Computed properties of Zr8Mo4CN3 (P-3m1)

The starting structure is that of Ti8Al4CN3 (P-3m1), with Al replaced by Mo and Ti replaced by Zr.

We optimised the atoms and lattice with plane-wave r2SCAN in our DFT code, keeping the symmetry. For comparison we relaxed it with PBEsol (our DFT code) and the machine-learned potential PET-OMAD-S.

Computing times, on virtual CPUs of a shared Intel Xeon (Granite Rapids) server
Method | k-points | One run
r2SCAN (our DFT code) | 12×12×1 | 2.4 min on 1 CPU
r2SCAN (VASP) | 12×12×1 | not given
PBEsol (our DFT code) | 12×12×1 | 88 s on 1 CPU
r2SCAN+SOC (our DFT code) | 12×12×1 | 11 min on 2 CPUs
PET-OMAD-S | n/a | under 1 s on 1 CPU
One run is the wall time to compute the 16-atom cell from scratch, at fixed geometry with those k-points, plus any analysis of its bands, orbitals and charges, which differs between methods.

A machine-learned potential finds that this structure, once disturbed, distorts and gains at least 47 meV per atom. The density of states is a broadened average over interpolated bands, and can be 20% or more from the value at the Fermi level itself. The formation energy's elemental references include diamond-cubic C.

The crystal is trigonal (P-3m1). Its primitive cell in fractional coordinates:
a, b, c = 3.185, 3.185, 29.288 Å; α, β, γ = 90°, 90°, 120°
C 0 0 0.5
N 0 0 0
N 0 0 0.7509
N 0 0 0.2491
Zr 0.6667 0.3333 0.4534
Zr 0.6667 0.3333 0.9537
Zr 0.3333 0.6667 0.5466
Zr 0.3333 0.6667 0.0463
Zr 0.3333 0.6667 0.705
Zr 0.3333 0.6667 0.2026
Zr 0.6667 0.3333 0.295
Zr 0.6667 0.3333 0.7974
Mo 0.6667 0.3333 0.6265
Mo 0.6667 0.3333 0.1244
Mo 0.3333 0.6667 0.3735
Mo 0.3333 0.6667 0.8756

Property | Method and value
Formation energy (eV/atom) | r2SCAN gives −0.612, PBEsol gives −0.604, PET-OMAD-S gives −0.618
Volume per atom (Å³) | r2SCAN gives 16.08, PBEsol gives 15.64, PET-OMAD-S gives 15.60
Density of states within 0.4 eV of E_F (states/eV per atom) | r2SCAN gives 0.90, PBEsol gives 0.93
Highest phonon at Γ (cm⁻¹) | PBEsol gives 552, PET-OMAD-S gives 549

It has no band gap in r2SCAN, and the states at the Fermi level are mainly Mo d and Zr d.

At 0 K, PBEsol finds it unstable, with imaginary vibration at the zone centre (down to 54i cm⁻¹).